Relaxed structures: Sc3O

In Sc3O, every O atom was replaced by C or N. Each began in the structure of Sc3O, and the atoms and the lattice relaxed within its symmetry.

Sc3C (P63/mcm), relaxed in PBEsol:
{"group": "P6_3/mcm", "cell": {"a": 5.723, "c": 5.607}, "sites": [["C", "2b", 0, 0, 0], ["Sc", "6g", 0, 0.3033, 0.25]]}

Sc3N (P63/mcm), relaxed in r2SCAN:
{"group": "P6_3/mcm", "cell": {"a": 5.681, "c": 5.488}, "sites": [["N", "2b", 0, 0, 0], ["Sc", "6g", 0, 0.3044, 0.25]]}

Sc3N (P63/mcm), relaxed in PBEsol:
{"group": "P6_3/mcm", "cell": {"a": 5.612, "c": 5.417}, "sites": [["N", "2b", 0, 0, 0], ["Sc", "6g", 0, 0.3067, 0.25]]}

Sc3C (P63/mcm), held on the lattice of Sc3O, relaxed in r2SCAN:
{"group": "P6_3/mcm", "cell": {"a": 5.642, "c": 5.319}, "sites": [["C", "2b", 0, 0, 0], ["Sc", "6g", 0, 0.3171, 0.25]]}

Sc3C (P63/mcm), held on the lattice of Sc3O, relaxed in PBEsol:
{"group": "P6_3/mcm", "cell": {"a": 5.578, "c": 5.254}, "sites": [["C", "2b", 0, 0, 0], ["Sc", "6g", 0, 0.3215, 0.25]]}
